Relaxed structures: Sc9Al3N2

In Sc9Al3N2, one Al atom in 6 (site 2 of 2) was replaced by Fe or Cd. All runs used one cell of 28 atoms, in which the atoms and the lattice relaxed.

Sc9Al3N2 (P-3m1), relaxed in HSE06:
{"group": "P-3m1", "cell": {"a": 6.246, "c": 7.675}, "sites": [["Al", "1a", 0, 0, 0], ["Al", "2d", "1/3", "2/3", 0.3357], ["N", "2d", "1/3", "2/3", 0.8362], ["Sc", "3e", 0, 0.5, 0], ["Sc", "6i", 0.1698, 0.3397, 0.6711]]}

Fe substituting for Al (site 2 of 2) in Sc9Al3N2 (P-3m1), 1 in 6, spin-polarized, relaxed in r2SCAN:
28
Lattice="6.2475 0 0 -3.1237 5.4105 0 0 0 15.3225" pbc="T T T"
Al 0 0 0.011
Sc 3.124 0.003 0.007
Sc 1.565 2.704 0.007
Sc 4.683 2.704 0.007
N 0 3.607 1.245
Al 3.124 1.803 2.571
Sc 0 1.866 2.576
Sc -1.507 4.477 2.576
Sc 1.507 4.477 2.576
Fe 0 3.607 5.03
Sc 1.588 0.917 5.136
Sc 4.66 0.917 5.136
Sc 3.124 3.577 5.136
N 3.124 1.803 6.398
Sc -1.54 2.718 7.628
Sc 1.54 2.718 7.628
Sc 0 5.385 7.628
Al 0 0 7.673
N 0 3.607 8.924
Sc 0 1.832 10.178
Al 3.124 1.803 10.222
Sc -1.537 4.495 10.178
Sc 1.537 4.495 10.178
Sc 1.586 0.915 12.8
Sc 4.662 0.915 12.8
Al 0 3.607 12.751
Sc 3.124 3.58 12.8
N 3.124 1.803 14.067

Fe substituting for Al (site 2 of 2) in Sc9Al3N2 (P-3m1), 1 in 6, spin-polarized, relaxed in PBEsol:
28
Lattice="6.1855 0 0 -3.0927 5.3568 0 0 0 15.1755" pbc="T T T"
Al 0 0 0.017
Sc 3.093 0.005 0.011
Sc 1.55 2.676 0.011
Sc 4.635 2.676 0.011
N 0 3.571 1.248
Al 3.093 1.786 2.529
Sc 0 1.851 2.564
Sc -1.489 4.431 2.564
Sc 1.489 4.431 2.564
Fe 0 3.571 4.976
Sc 1.571 0.907 5.084
Sc 4.614 0.907 5.084
Sc 3.093 3.542 5.084
N 3.093 1.786 6.334
Sc -1.521 2.693 7.547
Sc 1.521 2.693 7.547
Sc 0 5.328 7.547
Al 0 0 7.606
N 0 3.571 8.843
Sc 0 1.812 10.078
Al 3.093 1.786 10.114
Sc -1.523 4.451 10.078
Sc 1.523 4.451 10.078
Al 0 3.571 12.635
Sc 1.572 0.908 12.676
Sc 4.613 0.908 12.676
Sc 3.093 3.541 12.676
N 3.093 1.786 13.922

Fe substituting for Al (site 2 of 2) in Sc9Al3N2 (P-3m1), 1 in 6, spin-polarized, relaxed in HSE06:
28
Lattice="6.2522 0 0 -3.1261 5.4146 0 0 0 15.3311" pbc="T T T"
Al 0 0 0.013
N 0 3.61 1.244
Al 3.126 1.805 2.581
Sc 0 1.859 2.553
Sc -1.516 4.485 2.553
Sc 1.516 4.485 2.553
Sc 1.592 0.919 5.143
Sc 4.661 0.919 5.143
Fe 0 3.61 5.057
Sc 3.126 3.577 5.143
N 3.126 1.805 6.394
Sc -1.546 2.717 7.642
Sc 1.546 2.717 7.642
Sc 0 5.394 7.642
Al 0 0 7.676
N 0 3.61 8.911
Sc 0 1.841 10.195
Al 3.126 1.805 10.218
Sc -1.532 4.494 10.195
Sc 1.532 4.494 10.195
Sc 1.579 0.912 12.813
Sc 4.673 0.912 12.813
Al 0 3.61 12.761
Sc 3.126 3.591 12.813
N 3.126 1.805 14.085
Sc -1.562 2.708 15.329
Sc 1.562 2.708 15.329
Sc 0 5.414 15.329

Cd substituting for Al (site 2 of 2) in Sc9Al3N2 (P-3m1), 1 in 6, relaxed in r2SCAN:
28
Lattice="6.2618 0 0 -3.1309 5.4229 0 0 0 15.3734" pbc="T T T"
N 0 3.615 1.257
Sc 0 1.831 2.504
Sc -1.545 4.507 2.504
Sc 1.545 4.507 2.504
Al 3.131 1.808 2.581
Cd 0 3.615 5.112
Sc 1.596 0.922 5.163
Sc 4.665 0.922 5.163
Sc 3.131 3.579 5.163
N 3.131 1.808 6.426
Al 0 0 7.685
Sc 3.131 0.008 7.711
Sc 1.573 2.707 7.711
Sc 4.689 2.707 7.711
N 0 3.615 8.96
Sc 0 1.838 10.221
Sc -1.539 4.504 10.221
Sc 1.539 4.504 10.221
Al 3.131 1.808 10.266
Sc 1.593 0.92 12.842
Sc 4.669 0.92 12.842
Al 0 3.615 12.794
Sc 3.131 3.584 12.842
N 3.131 1.808 14.108
Al 0 0 15.369
Sc 3.131 0.002 15.365
Sc 1.567 2.71 15.365
Sc 4.694 2.71 15.365

Cd substituting for Al (site 2 of 2) in Sc9Al3N2 (P-3m1), 1 in 6, relaxed in PBEsol:
28
Lattice="6.2077 0 0 -3.1039 5.3761 0 0 0 15.2264" pbc="T T T"
N 0 3.584 1.252
Sc 0 1.817 2.486
Al 3.104 1.792 2.549
Sc -1.53 4.468 2.486
Sc 1.53 4.468 2.486
Sc 1.582 0.913 5.111
Sc 4.626 0.913 5.111
Sc 3.104 3.549 5.111
Cd 0 3.584 5.068
N 3.104 1.792 6.358
Al 0 0 7.612
Sc 3.104 0.007 7.635
Sc 1.558 2.684 7.635
Sc 4.65 2.684 7.635
N 0 3.584 8.881
Sc 0 1.823 10.125
Sc -1.525 4.465 10.125
Sc 1.525 4.465 10.125
Al 3.104 1.792 10.162
Sc 1.58 0.912 12.716
Sc 4.628 0.912 12.716
Al 0 3.584 12.679
Sc 3.104 3.552 12.716
N 3.104 1.792 13.964
Al 0 0 15.223
Sc 3.104 0.003 15.218
Sc 1.554 2.687 15.218
Sc 4.654 2.687 15.218

Cd substituting for Al (site 2 of 2) in Sc9Al3N2 (P-3m1), 1 in 6, relaxed in HSE06:
28
Lattice="6.2597 0 0 -3.1299 5.4211 0 0 0 15.3838" pbc="T T T"
N 0 3.614 1.254
Sc 0 1.834 2.5
Sc -1.541 4.504 2.5
Sc 1.541 4.504 2.5
Al 3.13 1.807 2.585
Cd 0 3.614 5.115
Sc 1.6 0.924 5.17
Sc 4.66 0.924 5.17
Sc 3.13 3.574 5.17
N 3.13 1.807 6.436
Al 0 0 7.691
Sc 3.13 0.009 7.718
Sc 1.572 2.706 7.718
Sc 4.687 2.706 7.718
N 0 3.614 8.963
Sc 0 1.841 10.224
Sc -1.536 4.501 10.224
Sc 1.536 4.501 10.224
Al 3.13 1.807 10.273
Al 0 3.614 12.803
Sc 1.595 0.921 12.854
Sc 4.665 0.921 12.854
Sc 3.13 3.579 12.854
N 3.13 1.807 14.123
Al 0 0 15.378
Sc 3.13 0.003 15.374
Sc 1.567 2.709 15.374
Sc 4.692 2.709 15.374
